Crystal record: Nb2TiMo (C2/m)

Nb2TiMo was modelled from Nb2WMo (C2/m; itself made from NbW by substitution) by replacing W by Ti.

The DFT code relaxed the cell in r2SCAN, with the DFT code's soft PAW datasets, plane waves to 500 eV, Gaussian smearing of 0.1 eV. A copy was also relaxed with the hybrid HSE06.

Computing times, on virtual CPUs of a shared AMD EPYC server
Method | k-points | One run
r2SCAN | 9×9×15 | 91 s on 1 CPU
r2SCAN+SOC | 9×9×15 | 1.9 min on 2 CPUs
HSE06 | 7×7×12 | 56 s on 4 CPUs
One run is the wall time to compute the 4-atom cell from scratch, at fixed geometry with those k-points, plus any analysis of its bands, orbitals and charges, which differs between methods.

The plasma energy is the unscreened one, from the bands' slopes on the Fermi surface, which was sampled on a fine grid of its own, and not on the k-mesh. It is not the plasmon's energy, which is shifted by transitions between bands. Among metals that have been measured, Drude fits to optical data mostly come within 10% of such values for simple and noble metals. They are up to about 40% lower for transition metals and their compounds, and lower still for strongly correlated ones. The mean over directions is a root mean square. The resistivity is only the part that phonons cause in a perfect, ordered crystal, by the Boltzmann equation with harmonic phonons and no thermal expansion. In tests, half of 74 compounds measured 1.1 to 2 times r2SCAN's value, or 1.2 to 2.1 times PBEsol's, in part from their defects. A quarter measured more, carbides often several times as much, and a few about a third less than was computed. With a mean free path under about 3 nm a real metal's resistivity begins to saturate. That is left out, and may be why PBEsol puts titanium's and vanadium's about 25% high. Vanadium's is 60% high in r2SCAN, which makes its coupling too strong. The mean over directions is the inverse of the mean conductivity, and is near a polycrystal's value. HSE06 tends to make a metal's bands too wide and its moments too large, so a GGA is often nearer to measurement.

Method | Formation energy (eV/atom) | Volume per atom (Å³) | Resistivity from phonons at 300 K (mean over directions), in μΩ cm | Drude plasma energy (mean over directions), in eV
r2SCAN | −0.023 | 16.97 | 23.8 | 7.06
HSE06 | −0.001 | 16.81 | n/a | n/a

It has no band gap in r2SCAN, and the states at the Fermi level are mainly Nb d and Ti d. It has none in HSE06 either.

A sample of this composition has been made, with a cell that fits Im-3m (Li et al., 2025).

At 0 K, r2SCAN finds no imaginary vibration in a supercell of 80 atoms.

The crystal is monoclinic (C2/m). Its primitive cell in extended XYZ format, in Å:
4
Lattice="2.6951 -4.6631 -0.0045 2.6951 4.6631 -0.0045 -0.8865 0 2.7026" pbc="T T T"
Nb 1.348 -2.332 -0.002
Nb 1.348 2.332 -0.002
Mo -0.443 0 1.351
Ti 2.252 0 1.347